Relaxed structures from a DFT study of P on Be's site in BeO (P63mc)

They can include metastable forms and reference structures, such as a clean host or a free molecule. Learned potentials proposed many of the starting structures, and made any amorphous part.

A periodic cell (Be51O52P, charge +1), relaxed in DD-RSH-CAM:
104
Lattice="6.7271 6.991 0 -2.6908 9.3213 0 4.0363 2.3303 8.741" pbc="T T T"
Be 1.427 3.898 0.039
Be 5.377 6.141 0.031
Be 0.019 6.164 0.013
Be 2.692 6.212 0.008
Be 3.913 8.607 0.045
Be 2.714 10.909 0.012
Be 5.283 10.95 0.048
P -0.014 1.553 0.122
O 4.014 3.888 1.648
O 1.319 8.546 1.643
O -1.348 8.568 1.626
O -0.021 10.867 1.629
O 4.021 13.248 1.645
O 1.322 3.875 1.664
O -0.007 6.206 1.662
O 2.674 6.213 1.658
O 5.354 6.241 1.654
O 3.954 8.563 1.672
O 6.483 8.681 1.726
O 2.681 10.902 1.663
O 5.333 10.934 1.673
Be 2.683 3.095 2.188
Be 1.336 5.449 2.199
Be 4.009 5.428 2.193
Be -0.006 7.761 2.176
Be 2.634 7.771 2.197
Be -1.234 10.034 2.225
Be 1.344 10.099 2.169
Be 3.999 10.125 2.215
Be 2.682 12.449 2.185
Be 5.356 12.473 2.197
Be 4.031 14.789 2.179
Be 5.223 7.755 2.264
Be 6.663 10.234 2.268
O 2.688 3.109 3.843
O 1.342 5.44 3.839
O 4.027 5.434 3.844
O -0.014 7.773 3.828
O 2.669 7.766 3.841
O 8.059 7.78 3.822
O 1.323 10.094 3.812
O 4.035 10.096 3.834
O 2.69 12.435 3.825
O 5.382 12.439 3.826
O 4.032 14.784 3.816
O 5.349 7.766 3.859
O 6.714 10.122 3.862
Be 2.68 10.857 4.338
Be 4.051 13.225 4.34
Be 1.341 3.899 4.375
Be 4.05 3.874 4.355
Be 2.676 6.219 4.366
Be 5.378 6.208 4.367
Be 1.328 8.546 4.369
Be 4.008 8.55 4.393
Be 6.707 8.553 4.377
Be 0.001 10.878 4.361
Be 5.359 10.895 4.394
Be 6.72 13.214 4.372
Be 5.375 15.534 4.372
O 2.687 10.809 5.937
O 4.095 13.241 5.939
O 4.058 3.868 6.044
O 2.696 6.203 6.025
O 5.373 6.197 6.026
O 1.34 8.543 6.019
O 4.038 8.521 6.024
O 6.722 8.54 6.02
O 9.412 8.56 6.023
O 5.383 10.875 6.03
O 8.081 10.881 6.029
O 6.746 13.215 6.015
O 5.382 15.552 6.018
Be 2.694 3.115 6.447
Be 4.034 5.425 6.446
Be 1.356 10.099 6.53
Be 2.84 12.342 6.469
Be 4.047 14.746 6.534
Be 2.688 7.77 6.552
Be 5.378 7.754 6.556
Be 8.068 7.769 6.553
Be 4.042 10.079 6.56
Be 6.72 10.095 6.552
Be 5.402 12.433 6.559
Be 8.066 12.442 6.559
Be 6.73 14.766 6.552
O 3.231 12.115 7.909
O 6.725 5.405 8.198
O 5.399 7.714 8.215
O 2.68 7.769 8.21
O 8.079 7.772 8.213
O 4.105 9.963 8.209
O 6.732 10.084 8.204
O 5.525 12.429 8.213
O 8.073 12.452 8.228
O 6.734 14.785 8.21
O 8.082 17.124 8.193
O 3.936 5.424 8.288
O 9.365 10.197 8.285
Be 2.805 10.835 8.662
Be 5.382 10.858 8.721
Be 4.13 13.12 8.663
Be 5.383 15.521 8.737
Be 8.073 15.568 8.735

A periodic cell (Be51O52P, net moment 1 μB), relaxed in DD-RSH-CAM:
104
Lattice="6.7271 6.991 0 -2.6908 9.3213 0 4.0363 2.3303 8.741" pbc="T T T"
Be 1.415 3.904 0.034
Be 0.005 6.174 0.003
Be 5.289 10.933 0.03
P 0.286 1.695 0.234
O 4.025 3.885 1.647
O 2.682 6.219 1.647
O 5.361 6.246 1.644
O 1.328 8.544 1.642
O -1.354 8.585 1.625
O 3.994 8.554 1.649
O 4.022 13.241 1.64
O 1.339 3.906 1.681
O -0.009 6.216 1.655
O 0.018 10.867 1.667
O 2.694 10.889 1.654
O 5.352 10.922 1.67
O 6.599 8.693 1.85
Be 2.696 3.104 2.197
Be 4.025 5.437 2.176
Be 1.345 5.465 2.197
Be -0.008 7.774 2.169
Be 2.663 7.772 2.177
Be 5.271 7.763 2.232
Be -1.257 10.072 2.248
Be 1.356 10.095 2.175
Be 4.017 10.107 2.19
Be 2.683 12.442 2.179
Be 5.358 12.469 2.187
Be 4.02 14.796 2.159
Be 6.69 10.246 2.306
O 2.683 3.108 3.843
O 4.028 5.433 3.838
O 1.342 5.453 3.835
O -0.017 7.774 3.822
O 2.677 7.766 3.832
O 8.063 7.774 3.839
O 1.335 10.087 3.813
O 4.038 10.09 3.826
O 2.685 12.431 3.824
O 5.375 12.441 3.823
O 4.026 14.783 3.81
O 5.354 7.763 3.857
O 6.712 10.141 3.892
Be 2.682 10.853 4.333
Be 4.04 13.226 4.335
Be 1.343 3.907 4.391
Be 4.033 3.872 4.377
Be 2.682 6.219 4.364
Be 5.372 6.209 4.368
Be 1.332 8.542 4.362
Be 4.016 8.543 4.381
Be 6.708 8.554 4.385
Be 0.002 10.873 4.371
Be 5.353 10.898 4.395
Be 6.718 13.214 4.367
Be 5.371 15.533 4.37
O 2.68 10.808 5.934
O 4.074 13.23 5.941
O 4.042 3.864 6.046
O 2.691 6.205 6.019
O 5.366 6.195 6.023
O 1.335 8.53 6.009
O 4.029 8.521 6.019
O 6.712 8.538 6.022
O 9.407 8.519 5.988
O 5.357 10.877 6.025
O 8.046 10.891 6.002
O 6.732 13.209 6.01
O 5.374 15.532 6.007
Be 4.021 5.415 6.484
Be 2.678 7.765 6.549
Be 1.337 10.093 6.525
Be 2.783 12.351 6.457
Be 4.04 14.744 6.531
Be 6.722 14.755 6.547
Be 5.372 7.753 6.555
Be 8.065 7.756 6.553
Be 4.025 10.077 6.554
Be 6.706 10.099 6.556
Be 9.364 10.066 6.557
Be 5.385 12.432 6.556
Be 8.063 12.425 6.553
O 3.148 12.136 7.922
O 9.121 9.97 8.094
O 6.736 5.415 8.184
O 5.385 7.73 8.211
O 8.039 7.714 8.201
O 2.668 7.771 8.204
O 4.065 9.983 8.203
O 6.655 10.08 8.198
O 5.481 12.43 8.207
O 8.073 12.43 8.209
O 6.732 14.764 8.2
O 8.068 17.101 8.178
O 3.972 5.521 8.262
Be 6.718 8.537 8.726
Be 9.371 8.551 8.699
Be 2.754 10.823 8.656
Be 7.999 10.844 8.709
Be 5.362 10.859 8.72
Be 4.089 13.146 8.685
Be 6.747 13.211 8.74
Be 5.381 15.516 8.727
Be 8.056 15.565 8.724

A periodic cell (Be51O52P, charge -1), relaxed in DD-RSH-CAM:
104
Lattice="6.7271 6.991 0 -2.6908 9.3213 0 4.0363 2.3303 8.741" pbc="T T T"
Be 2.714 6.23 0
Be 5.439 6.219 0.034
Be -1.426 8.565 0.031
P 0.028 1.138 0.169
O 1.334 3.867 1.653
O 4.022 3.859 1.656
O 0.002 6.195 1.652
O 2.694 6.209 1.663
O 5.351 6.183 1.715
O -1.317 8.505 1.718
O 1.347 8.533 1.655
O 4.045 8.53 1.655
O -0.017 10.847 1.65
O 2.698 10.863 1.655
O 5.389 10.865 1.651
O 4.024 13.2 1.661
O 6.71 8.512 2.021
Be 2.672 3.088 2.177
Be 1.343 5.424 2.171
Be 4.02 5.409 2.2
Be 0.011 7.738 2.195
Be 2.689 7.76 2.184
Be 1.348 10.082 2.177
Be 4.052 10.088 2.181
Be 6.721 10.108 2.235
Be 2.685 12.419 2.185
Be 5.382 12.417 2.173
Be 4.036 14.749 2.208
Be 5.335 7.72 2.311
Be -1.317 10.04 2.305
O 2.684 3.093 3.84
O 1.341 5.432 3.819
O 4.026 5.416 3.85
O 0.011 7.747 3.848
O 2.689 7.767 3.829
O 1.349 10.085 3.822
O 4.043 10.086 3.835
O 2.689 12.421 3.836
O 5.384 12.421 3.826
O 4.043 14.755 3.842
O 5.341 7.745 3.916
O 8.106 7.736 3.911
O 6.719 10.125 3.89
Be 4.05 13.205 4.349
Be 1.336 3.892 4.369
Be 4.03 3.876 4.384
Be 2.678 6.212 4.359
Be 5.381 6.196 4.392
Be 1.346 8.53 4.368
Be 4.019 8.538 4.408
Be 6.726 8.543 4.386
Be 0.015 10.861 4.386
Be 2.694 10.856 4.353
Be 5.374 10.877 4.389
Be 6.731 13.193 4.367
Be 5.395 15.512 4.402
O 4.039 3.881 6.042
O 2.655 6.231 5.968
O 5.426 6.221 5.99
O 1.338 8.534 6.003
O 4.029 8.541 6.043
O 9.425 8.533 6.004
O 6.736 8.553 6.032
O 2.688 10.846 5.977
O 5.367 10.877 6.033
O 8.054 10.893 5.991
O 4.072 13.217 5.965
O 6.728 13.201 6.013
O 5.394 15.527 6.035
Be 2.648 3.104 6.499
Be 1.343 10.078 6.536
Be 2.752 12.413 6.471
Be 8.079 12.436 6.54
Be 4.041 14.756 6.547
Be 4.038 5.519 6.551
Be 2.684 7.765 6.572
Be 5.39 7.768 6.579
Be 8.079 7.766 6.579
Be 4.023 10.094 6.587
Be 6.718 10.103 6.56
Be 5.393 12.429 6.555
Be 6.729 14.752 6.558
O 4.033 5.906 8.015
O 3.004 12.301 8.023
O 9.161 10.001 8.083
O 6.726 5.429 8.195
O 8.068 7.733 8.221
O 2.635 7.838 8.213
O 5.439 7.84 8.217
O 4.038 10.066 8.222
O 6.688 10.12 8.209
O 5.45 12.434 8.208
O 8.088 12.438 8.194
O 6.719 14.746 8.208
O 8.052 17.03 8.16
Be 5.355 6.259 8.699
Be 4.038 8.547 8.727
Be 5.354 10.866 8.734
Be 8.011 10.893 8.72
Be 4.107 13.205 8.706
Be 6.757 13.205 8.736
Be 9.447 13.261 8.7
Be 5.37 15.529 8.735
Be 8.051 15.537 8.734

A periodic cell (Be51O52P, charge -2, net moment 1 μB), relaxed in DD-RSH-CAM:
104
Lattice="6.7271 6.991 0 -2.6908 9.3213 0 4.0363 2.3303 8.741" pbc="T T T"
Be 5.555 10.267 0.121
P 6.267 8.359 0.699
O 1.406 4.005 1.622
O -0.015 6.226 1.627
O 2.67 6.223 1.633
O 1.296 8.537 1.635
O 0.127 10.853 1.634
O 2.743 10.866 1.638
O 1.328 13.141 1.632
O 4.035 13.194 1.632
O 5.25 6.009 1.676
O 3.857 8.51 1.663
O -1.359 8.556 1.657
O 5.422 10.859 1.703
O 7.23 8.842 1.963
Be 5.117 7.543 2.121
Be 5.376 12.422 2.129
Be 2.685 3.084 2.151
Be 3.954 5.332 2.19
Be 1.342 5.488 2.151
Be -0.035 7.76 2.158
Be 2.595 7.752 2.183
Be 1.404 10.089 2.157
Be 4.057 10.069 2.183
Be 2.698 12.413 2.161
Be 4.007 14.742 2.158
Be -1.168 10.085 2.254
Be 6.841 10.273 2.284
O 2.677 3.092 3.824
O 4.002 5.412 3.838
O 1.334 5.455 3.813
O 5.361 7.746 3.752
O -0.006 7.757 3.821
O 2.669 7.763 3.827
O 1.371 10.086 3.813
O 4.041 10.091 3.827
O 2.686 12.423 3.821
O 5.374 12.435 3.817
O 4.035 14.752 3.807
O 8.13 7.724 3.883
O 6.731 10.164 3.9
Be 5.383 6.206 4.329
Be 4.032 8.538 4.348
Be 6.74 8.546 4.29
Be 4.035 13.207 4.346
Be 1.349 3.912 4.378
Be 4.022 3.87 4.387
Be 2.668 6.219 4.366
Be 1.338 8.54 4.365
Be 0.023 10.857 4.37
Be 2.695 10.867 4.36
Be 5.371 10.894 4.372
Be 6.72 13.205 4.353
Be 5.386 15.514 4.371
O 5.419 6.236 5.936
O 4.022 3.883 6.024
O 2.663 6.234 5.97
O 9.42 8.52 5.975
O 1.325 8.553 5.989
O 4.048 8.551 5.978
O 6.732 8.553 5.968
O 2.681 10.863 5.985
O 5.36 10.892 6.006
O 8.053 10.901 5.978
O 4.048 13.22 5.973
O 6.726 13.209 6
O 5.383 15.518 6.005
Be 2.647 3.087 6.521
Be 4.048 5.505 6.526
Be 5.386 7.78 6.522
Be 8.063 7.757 6.529
Be 1.338 10.103 6.545
Be 6.708 10.105 6.521
Be 5.382 12.44 6.548
Be 8.089 12.439 6.542
Be 4.03 14.756 6.531
Be 6.732 14.758 6.543
Be 2.689 7.782 6.582
Be 4.019 10.104 6.552
Be 2.702 12.435 6.572
O 4.111 5.818 8.002
O 9.064 9.895 8.027
O 2.665 7.956 8.132
O 2.918 12.344 8.102
O 6.732 5.428 8.175
O 8.018 7.69 8.177
O 5.415 7.848 8.158
O 4.032 10.108 8.187
O 6.635 10.101 8.168
O 5.454 12.442 8.184
O 8.083 12.377 8.175
O 6.737 14.752 8.185
O 8.027 17.128 8.185
Be 5.388 6.295 8.67
Be 9.348 8.499 8.71
Be 3.999 8.555 8.677
Be 6.712 8.556 8.701
Be 7.968 10.831 8.682
Be 2.671 10.931 8.708
Be 5.34 10.884 8.705
Be 4.069 13.187 8.698
Be 6.791 13.202 8.717
Be 5.368 15.495 8.709
Be 8.095 15.557 8.697

A periodic cell (Be51O52P, charge -3), relaxed in DD-RSH-CAM:
104
Lattice="6.7271 6.991 0 -2.6908 9.3213 0 4.0363 2.3303 8.741" pbc="T T T"
Be 5.597 10.214 0.16
P 6.369 8.325 0.743
O 3.996 3.815 1.635
O 1.373 3.965 1.616
O -0.02 6.206 1.636
O 2.653 6.211 1.642
O 1.272 8.534 1.642
O 0.082 10.848 1.608
O 2.725 10.876 1.643
O 4.023 13.201 1.63
O 5.235 6.02 1.661
O -1.348 8.523 1.668
O 3.794 8.524 1.673
O 5.397 10.871 1.714
Be 2.654 3.068 2.15
Be 1.332 5.464 2.147
Be 5.084 7.599 2.07
Be 1.38 10.088 2.146
Be 5.361 12.425 2.134
Be 3.995 14.758 2.149
Be 3.949 5.339 2.183
Be -0.041 7.741 2.162
Be 2.568 7.75 2.19
Be -1.183 10.067 2.234
Be 4.04 10.066 2.186
Be 2.684 12.421 2.157
O 7.153 8.815 2.307
Be 6.801 10.287 2.302
O 5.328 7.745 3.729
O 2.666 3.088 3.823
O 3.995 5.411 3.831
O 1.339 5.455 3.813
O 0.002 7.734 3.83
O 2.657 7.761 3.833
O 1.37 10.087 3.801
O 4.038 10.097 3.83
O 2.679 12.427 3.812
O 5.361 12.455 3.818
O 4.029 14.765 3.796
Be 6.771 8.573 3.871
O 6.704 10.263 3.943
O 5.504 16.984 3.906
Be 5.381 6.225 4.317
Be 4.036 8.539 4.349
Be 2.692 10.86 4.347
Be 4.033 13.226 4.33
Be 1.341 3.921 4.402
Be 4.017 3.871 4.383
Be 2.664 6.221 4.365
Be 1.333 8.538 4.367
Be 0.023 10.847 4.383
Be 5.354 10.919 4.404
Be 6.722 13.197 4.363
Be 5.397 15.499 4.388
O 5.422 6.242 5.923
O 4.068 13.239 5.936
O 4.035 3.884 6.012
O 2.66 6.237 5.964
O 9.429 8.528 5.984
O 1.322 8.554 5.989
O 4.05 8.55 5.976
O 6.74 8.56 6.043
O 2.678 10.843 5.953
O 5.35 10.902 6.03
O 8.07 10.907 5.998
O 6.737 13.204 6.011
O 5.389 15.512 6.017
Be 2.664 3.091 6.538
Be 4.051 5.513 6.514
Be 5.416 7.799 6.517
Be 8.044 7.777 6.525
Be 1.339 10.107 6.543
Be 6.717 10.08 6.529
Be 2.74 12.42 6.517
Be 4.03 14.762 6.516
Be 6.734 14.757 6.55
Be 2.698 7.784 6.585
Be 4.018 10.104 6.569
Be 5.384 12.44 6.561
Be 8.103 12.432 6.567
O 4.081 5.846 7.976
O 9.104 9.919 8.049
O 3.071 12.271 7.973
O 2.66 7.973 8.129
O 6.73 5.427 8.162
O 8.029 7.694 8.19
O 5.417 7.833 8.175
O 4.054 10.077 8.195
O 6.653 10.101 8.19
O 5.496 12.447 8.194
O 8.112 12.374 8.202
O 6.741 14.756 8.191
O 8.031 17.132 8.178
Be 5.368 6.275 8.655
Be 4.003 8.548 8.676
Be 9.362 8.515 8.713
Be 6.712 8.554 8.696
Be 7.999 10.827 8.718
Be 5.346 10.876 8.703
Be 2.646 10.985 8.711
Be 4.076 13.177 8.663
Be 6.811 13.2 8.725
Be 5.363 15.5 8.707
Be 8.097 15.57 8.692

A periodic cell (Be51O52P, charge -3), relaxed in r2SCAN:
104
Lattice="6.7271 6.991 0 -2.6908 9.3213 0 4.0363 2.3303 8.741" pbc="T T T"
Be 5.599 10.217 0.158
P 6.368 8.333 0.715
O 3.995 3.815 1.633
O 1.372 3.962 1.61
O -0.019 6.204 1.634
O 2.657 6.214 1.638
O 1.272 8.533 1.638
O 0.077 10.847 1.605
O 2.724 10.878 1.643
O 4.021 13.201 1.631
O 5.239 6.02 1.663
O -1.35 8.521 1.668
O 3.798 8.531 1.674
O 5.394 10.873 1.709
Be 2.647 3.065 2.147
Be 1.332 5.464 2.146
Be 5.11 7.615 2.06
Be 1.379 10.086 2.144
Be 5.36 12.426 2.132
Be 3.995 14.761 2.149
Be 3.946 5.341 2.184
Be -0.04 7.739 2.163
Be 2.57 7.751 2.192
Be -1.195 10.062 2.227
Be 4.041 10.068 2.186
Be 2.681 12.421 2.157
O 7.143 8.811 2.32
Be 6.793 10.283 2.298
O 5.326 7.747 3.731
O 2.664 3.086 3.819
O 3.997 5.411 3.83
O 1.339 5.454 3.808
O 0.003 7.732 3.829
O 2.659 7.762 3.833
O 1.371 10.086 3.798
O 4.039 10.098 3.83
O 2.677 12.429 3.812
O 5.358 12.456 3.815
O 4.029 14.766 3.794
Be 6.768 8.572 3.915
O 6.701 10.267 3.95
O 5.504 16.98 3.912
Be 5.381 6.228 4.315
Be 2.692 10.86 4.346
Be 4.031 13.227 4.329
Be 1.343 3.92 4.4
Be 4.016 3.87 4.377
Be 2.665 6.221 4.362
Be 1.333 8.538 4.367
Be 4.037 8.54 4.351
Be 0.023 10.845 4.38
Be 5.35 10.92 4.407
Be 6.721 13.194 4.363
Be 5.394 15.495 4.39
O 5.424 6.241 5.921
O 4.066 13.239 5.934
O 4.037 3.886 6.011
O 2.659 6.235 5.961
O 4.047 8.548 5.979
O 9.432 8.529 5.983
O 1.325 8.551 5.991
O 6.74 8.561 6.016
O 2.676 10.843 5.953
O 5.345 10.903 6.034
O 8.071 10.909 5.997
O 6.735 13.202 6.011
O 5.39 15.511 6.021
Be 2.671 3.096 6.526
Be 4.052 5.508 6.511
Be 5.415 7.797 6.513
Be 8.046 7.778 6.518
Be 1.341 10.104 6.545
Be 6.717 10.084 6.523
Be 2.735 12.422 6.518
Be 4.027 14.761 6.519
Be 2.7 7.772 6.591
Be 4.014 10.102 6.577
Be 5.379 12.442 6.567
Be 8.102 12.435 6.568
Be 6.734 14.756 6.553
O 4.084 5.846 7.97
O 9.114 9.924 8.037
O 3.063 12.273 7.975
O 2.658 7.945 8.142
O 6.729 5.427 8.164
O 8.033 7.7 8.187
O 5.422 7.833 8.172
O 4.047 10.072 8.201
O 6.66 10.104 8.187
O 5.496 12.45 8.2
O 8.116 12.385 8.201
O 6.74 14.758 8.194
O 8.034 17.128 8.18
Be 5.371 6.267 8.659
Be 4.005 8.535 8.68
Be 9.373 8.52 8.722
Be 6.719 8.558 8.695
Be 8.009 10.837 8.725
Be 5.344 10.877 8.702
Be 2.638 10.985 8.717
Be 4.067 13.18 8.67
Be 6.814 13.204 8.727
Be 5.363 15.503 8.708
Be 8.098 15.562 8.7

A periodic cell (Be51O52P, charge +2, atomic moments summing to 0.6 μB), relaxed in r2SCAN:
104
Lattice="6.7271 6.991 0 -2.6908 9.3213 0 4.0363 2.3303 8.741" pbc="T T T"
Be 1.42 3.931 0.028
Be 5.408 6.142 0.042
Be 0.008 6.2 0.002
Be 2.702 6.229 0.008
Be -1.332 8.412 0.016
Be 1.344 8.543 0.003
Be 3.976 8.611 0.044
Be 0.072 10.918 0.026
Be 2.665 10.885 0.003
Be 5.273 10.946 0.016
Be 1.362 13.217 -0.001
Be 4.023 13.191 0.001
P 0.205 1.669 0.068
O 4.023 3.878 1.647
O -0.007 6.21 1.647
O -1.349 8.543 1.643
O 1.336 8.542 1.647
O 2.684 10.873 1.65
O 5.377 10.873 1.644
O 4.029 13.204 1.649
O 1.328 3.884 1.654
O 2.684 6.214 1.652
O 5.37 6.203 1.656
O 4.02 8.544 1.655
O 6.652 8.503 1.679
O -0.01 10.862 1.653
Be 2.687 3.104 2.197
Be 4.013 5.422 2.189
Be 1.339 5.455 2.193
Be 5.274 7.709 2.24
Be 0.009 7.751 2.195
Be 2.663 7.764 2.192
Be 1.357 10.086 2.194
Be 4.021 10.103 2.204
Be 2.686 12.424 2.183
Be 5.373 12.445 2.193
Be 4.032 14.744 2.201
Be -1.262 10.035 2.257
Be 6.713 10.203 2.258
O 2.685 3.104 3.836
O 1.336 5.433 3.833
O 4.03 5.44 3.833
O -0.007 7.765 3.835
O 2.684 7.772 3.83
O 5.371 7.763 3.841
O 8.072 7.766 3.845
O 1.339 10.095 3.834
O 4.038 10.095 3.834
O 6.723 10.1 3.845
O 2.691 12.424 3.83
O 5.38 12.424 3.833
O 4.036 14.757 3.834
Be 4.039 3.885 4.316
Be 2.67 6.225 4.347
Be 2.689 10.859 4.347
Be 1.347 3.892 4.374
Be 5.385 6.211 4.362
Be 1.337 8.541 4.37
Be 4.023 8.547 4.38
Be 6.719 8.542 4.385
Be 0.008 10.875 4.374
Be 5.369 10.88 4.386
Be 4.043 13.204 4.352
Be 6.72 13.206 4.372
Be 5.382 15.524 4.383
O 4.05 3.893 5.985
O 2.674 6.226 5.995
O 5.378 6.216 6.014
O 1.339 8.547 6.02
O 4.035 8.539 6.024
O 6.731 8.548 6.025
O 9.429 8.566 6.038
O 2.693 10.856 5.997
O 5.385 10.874 6.029
O 8.095 10.877 6.039
O 4.035 13.203 6.011
O 6.721 13.204 6.023
O 5.382 15.543 6.027
Be 4.016 5.466 6.399
Be 2.706 12.398 6.395
Be 2.717 3.124 6.455
Be 2.682 7.778 6.542
Be 5.383 7.774 6.548
Be 1.348 10.086 6.543
Be 4.045 10.085 6.543
Be 5.383 12.427 6.547
Be 8.062 12.442 6.542
Be 4.042 14.763 6.533
Be 8.075 7.777 6.555
Be 6.734 10.099 6.554
Be 6.725 14.759 6.551
O 3.939 5.463 8.129
O 2.671 12.33 8.127
O 6.732 5.446 8.196
O 2.682 7.773 8.204
O 5.391 7.761 8.208
O 8.098 7.799 8.214
O 4.046 10.081 8.203
O 6.762 10.108 8.21
O 5.367 12.429 8.208
O 8.049 12.443 8.211
O 6.72 14.759 8.208
O 8.072 17.07 8.212
O 9.613 10.215 8.283

A periodic cell (Be51O52P, atomic moments summing to 0.6 μB), relaxed in r2SCAN:
104
Lattice="6.7271 6.991 0 -2.6908 9.3213 0 4.0363 2.3303 8.741" pbc="T T T"
Be 2.696 6.229 0
Be 5.374 6.161 0.024
Be 3.961 8.605 0.02
P 0.074 1.253 0.212
O 1.318 3.871 1.648
O 4.012 3.878 1.643
O -0.003 6.208 1.646
O 1.331 8.547 1.639
O -0.039 10.863 1.625
O 5.362 10.899 1.647
O 4.019 13.227 1.645
O 2.681 6.218 1.655
O 5.351 6.215 1.671
O -1.33 8.537 1.66
O 3.998 8.553 1.663
O 2.682 10.888 1.651
O 6.577 8.573 1.907
Be 2.665 3.101 2.171
Be 1.336 5.434 2.175
Be 4.007 5.421 2.193
Be 0.003 7.755 2.18
Be 2.656 7.773 2.185
Be 1.333 10.098 2.163
Be 4.025 10.117 2.187
Be 6.686 10.18 2.243
Be 2.678 12.439 2.179
Be 5.369 12.447 2.172
Be 4.034 14.77 2.183
Be 5.252 7.731 2.303
Be -1.306 10.053 2.257
O 2.682 3.11 3.833
O 1.339 5.44 3.822
O 4.024 5.433 3.837
O -0.005 7.77 3.829
O 2.673 7.777 3.827
O 1.327 10.102 3.808
O 4.037 10.098 3.824
O 2.685 12.437 3.824
O 5.382 12.435 3.815
O 4.034 14.779 3.818
O 5.336 7.758 3.897
O 8.072 7.771 3.86
O 6.717 10.129 3.873
Be 2.683 10.865 4.331
Be 4.05 13.224 4.329
Be 1.341 3.902 4.374
Be 4.035 3.888 4.372
Be 2.675 6.224 4.36
Be 5.374 6.205 4.385
Be 1.332 8.551 4.362
Be 4.007 8.552 4.399
Be 6.709 8.557 4.387
Be 0.002 10.884 4.373
Be 5.365 10.894 4.383
Be 6.725 13.209 4.362
Be 5.379 15.532 4.379
O 2.688 10.834 5.942
O 4.087 13.241 5.936
O 4.055 3.889 6.041
O 2.67 6.237 5.984
O 5.403 6.224 5.999
O 4.032 8.545 6.029
O 1.333 8.555 6.005
O 6.731 8.56 6.025
O 9.42 8.566 6.021
O 5.377 10.886 6.024
O 8.078 10.892 6.02
O 6.735 13.215 6.007
O 5.389 15.552 6.018
Be 2.785 12.396 6.441
Be 2.695 3.132 6.5
Be 4.036 5.494 6.547
Be 1.352 10.104 6.529
Be 5.396 12.442 6.548
Be 8.079 12.452 6.547
Be 4.039 14.762 6.532
Be 6.728 14.767 6.549
Be 2.68 7.781 6.556
Be 5.385 7.771 6.56
Be 8.073 7.778 6.554
Be 4.034 10.096 6.559
Be 6.725 10.111 6.554
O 3.118 12.202 7.934
O 4.003 5.749 8.089
O 6.724 5.425 8.186
O 2.653 7.833 8.202
O 5.425 7.795 8.206
O 8.076 7.767 8.209
O 4.081 10.027 8.207
O 6.732 10.112 8.204
O 9.314 10.102 8.215
O 5.486 12.439 8.202
O 8.089 12.454 8.205
O 6.725 14.777 8.203
O 8.07 17.104 8.182
Be 5.364 6.233 8.71
Be 4.052 8.524 8.73
Be 2.749 10.847 8.7
Be 5.383 10.874 8.722
Be 4.113 13.18 8.672
Be 6.759 13.23 8.738
Be 9.414 13.277 8.717
Be 5.365 15.528 8.729
Be 8.063 15.564 8.73

A periodic cell (Be51O52P, charge -2, atomic moments summing to 0.7 μB), relaxed in r2SCAN:
104
Lattice="6.7271 6.991 0 -2.6908 9.3213 0 4.0363 2.3303 8.741" pbc="T T T"
Be 5.82 6.656 0.116
P 0.405 1.247 0.61
O 4.046 3.892 1.632
O 0.03 6.176 1.638
O 2.695 6.199 1.635
O 1.348 8.524 1.638
O 3.917 8.54 1.623
O 2.756 10.892 1.64
O 5.345 10.982 1.631
O 4.017 13.254 1.635
O 1.347 3.863 1.663
O 5.382 6.256 1.695
O -1.238 8.42 1.669
O 0.228 10.872 1.686
O 6.278 8.792 1.969
Be 4.052 5.436 2.134
Be -1.059 10.006 2.122
Be 4.07 10.097 2.147
Be 2.722 3.093 2.17
Be 1.37 5.413 2.158
Be 0.057 7.7 2.185
Be 2.656 7.744 2.157
Be 1.467 10.076 2.183
Be 2.696 12.444 2.158
Be 5.363 12.48 2.153
Be 4.051 14.795 2.183
Be 5.195 7.774 2.283
Be 6.659 10.24 2.252
O 2.697 3.106 3.824
O 1.352 5.449 3.81
O 4.033 5.421 3.824
O 0.021 7.756 3.833
O 2.686 7.76 3.825
O 8.093 7.766 3.762
O 1.38 10.072 3.82
O 4.057 10.088 3.812
O 2.699 12.427 3.813
O 5.383 12.45 3.811
O 4.042 14.773 3.819
O 5.317 7.739 3.908
O 6.722 10.17 3.884
Be 6.716 8.556 4.303
Be 0.012 10.866 4.34
Be 2.708 10.859 4.337
Be 4.048 13.223 4.339
Be 5.389 15.541 4.347
Be 1.348 3.906 4.36
Be 4.036 3.878 4.374
Be 2.694 6.209 4.354
Be 5.37 6.197 4.381
Be 1.355 8.533 4.371
Be 4.016 8.541 4.396
Be 5.371 10.899 4.38
Be 6.734 13.204 4.364
O 2.692 10.833 5.944
O 4.068 13.218 5.95
O 4.043 3.865 6.019
O 2.674 6.22 5.98
O 5.394 6.197 6.002
O 1.339 8.538 6.006
O 4.024 8.535 6.022
O 6.724 8.55 5.968
O 5.356 10.885 6.011
O 8.043 10.91 5.962
O 6.729 13.207 6.002
O 5.384 15.526 5.977
O 6.727 17.837 5.95
Be 2.635 3.089 6.527
Be 1.33 10.107 6.527
Be 6.72 10.092 6.532
Be 2.734 12.395 6.477
Be 8.078 12.428 6.543
Be 4.039 14.749 6.539
Be 6.717 14.764 6.54
Be 4.025 5.434 6.575
Be 2.68 7.763 6.557
Be 5.393 7.751 6.55
Be 8.068 7.769 6.577
Be 4.03 10.085 6.55
Be 5.385 12.433 6.556
O 9.056 9.978 8.005
O 3.047 12.211 7.978
O 3.99 5.663 8.108
O 7.948 7.666 8.14
O 6.719 5.385 8.181
O 2.645 7.815 8.191
O 5.382 7.756 8.191
O 4.071 10.017 8.187
O 6.639 10.086 8.167
O 5.465 12.426 8.196
O 8.07 12.44 8.183
O 6.725 14.767 8.186
O 8.103 17.115 8.164
Be 5.347 6.159 8.714
Be 4.05 8.5 8.713
Be 6.747 8.514 8.687
Be 2.759 10.812 8.692
Be 8.003 10.846 8.679
Be 5.373 10.858 8.711
Be 4.071 13.183 8.729
Be 6.759 13.215 8.722
Be 9.412 13.232 8.707
Be 5.357 15.55 8.698
Be 8.042 15.588 8.713
